Trigonal PbZnTe2 from first principles

This crystal was derived from PbCdTe2 (P3m1; itself made from CdTe by substitution) by replacing Cd by Zn.

We optimised the atoms and lattice with plane-wave PBE in VASP, keeping the symmetry. We then ran the hybrid HSE06@PBE (GPAW) and LAK (VASP) on the result. For comparison we relaxed it with the machine-learned potential MACE-MPA-0+D3(BJ).

Computing times, on virtual CPUs of a shared server
Method | k-points | One run
PBE (VASP) | 8×8×4 | not given
LAK (VASP) | 8×8×4 | not given
HSE06@PBE (GPAW) | 4×4×2 | 59 s on 2 CPUs
MACE-MPA-0+D3(BJ) | n/a | under 1 s on 1 CPU
One run is the wall time to compute the 4-atom cell from scratch, at fixed geometry with those k-points, plus any analysis of its bands, orbitals and charges, which differs between methods.

A machine-learned potential finds that this structure, once disturbed, distorts and gains at least 56 meV per atom. The HSE06@PBE k-mesh misses a band edge, which was reached by a step of 0.15 eV along the PBE bands. Spin-orbit coupling is left out of the properties listed below, though the crystal holds Pb and Te. In PBE, the valence edge lies off the points of symmetry and was only roughly located, which at times puts the hole mass 10% or more off.

The crystal is trigonal (P3m1). Its primitive cell in POSCAR format:
PbZnTe2
1.0
4.4277 0 0
-2.2138 3.8345 0
0 0 8.8853
Zn Te Pb
1 2 1
Direct
0 0 0.0043
0 0 0.3202
0.3333 0.6667 0.9173
0.3333 0.6667 0.5081

Zn has 4 Te at 2.67 to 2.81 Å.

At 0 K, MACE-MPA-0+D3(BJ) finds a vibration that is very soft or unstable.

Property | Method and value
Band gap (eV) | PBE gives 0.61, HSE06@PBE gives 0.95, LAK gives 0.80
Formation energy (eV/atom) | PBE gives −0.312, MACE-MPA-0+D3(BJ) gives −0.215
Volume per atom (Å³) | PBE gives 37.71, MACE-MPA-0+D3(BJ) gives 35.99
Harmonic-mean electron mass (m_e) | PBE gives 0.325
Harmonic-mean hole mass (m_e) | PBE gives 0.41

In PBE the gap is indirect; the valence edge is mainly Te p.